SrNi2In2 (I4/mmm)

This crystal was modelled from SrIr2In2 (I4/mmm) by replacing Ir by Ni.

Method
We optimised the atoms and lattice with plane-wave r2SCAN, keeping the symmetry. For comparison we relaxed it with the hybrid HSE06.

Computing times, on virtual CPUs of a shared AMD EPYC server
Method | k-points | One run
r2SCAN | 9×9×9 | 43 s on 1 CPU
r2SCAN+rVV10 | 9×9×9 | 24 s on 1 CPU
HSE06 | 7×7×7 | 43 s on 4 CPUs
HSEsol | 7×7×7 | 41 s on 4 CPUs
One run is the wall time to compute the 5-atom cell from scratch, at fixed geometry with those k-points, plus any analysis of its bands, orbitals and charges, which differs between methods.

The properties listed below are for a state with no moment on Ni. The plasma energy is the unscreened one, from the bands' slopes on the Fermi surface, which was sampled on a fine grid of its own, and not on the k-mesh. It is not the plasmon's energy, which is shifted by transitions between bands. Among metals that have been measured, Drude fits to optical data mostly come within 10% of such values for simple and noble metals. They are up to about 40% lower for transition metals and their compounds, and lower still for strongly correlated ones. The mean over directions is a root mean square. The resistivity is only the part that phonons cause in a perfect, ordered crystal, by the Boltzmann equation with harmonic phonons and no thermal expansion. In tests, half of 74 compounds measured 1.1 to 2 times r2SCAN's value, or 1.2 to 2.1 times PBEsol's, in part from their defects. A quarter measured more, carbides often several times as much, and a few about a third less than was computed. The mean over directions is the inverse of the mean conductivity, and is near a polycrystal's value. HSE06 tends to make a metal's bands too wide and its moments too large, so a GGA is often nearer to measurement.

Structure
The crystal is tetragonal (I4/mmm). Its primitive cell in extended XYZ format, in Å:
5
Lattice="0 -4.4187 0 -4.4187 0 0 2.2093 -2.2093 -5.3205" pbc="T T T"
Sr 0 0 0
In -2.209 -4.419 -2.66
In 0 -2.209 -2.66
Ni -2.209 -2.209 -1.159
Ni 0 -4.419 -4.162

Stability
At 0 K, r2SCAN finds no imaginary vibration in a supercell of 135 atoms.

Properties
Property | Method and value
Formation energy (eV/atom) | r2SCAN gives −0.218, HSE06 gives −0.190
Volume per atom (Å³) | r2SCAN gives 20.78, HSE06 gives 21.00
Resistivity from phonons at 300 K (mean over directions), in μΩ cm | r2SCAN gives 12.1
Drude plasma energy (mean over directions), in eV | r2SCAN gives 5.21

It has no band gap in r2SCAN. It has none in HSE06 or HSEsol either.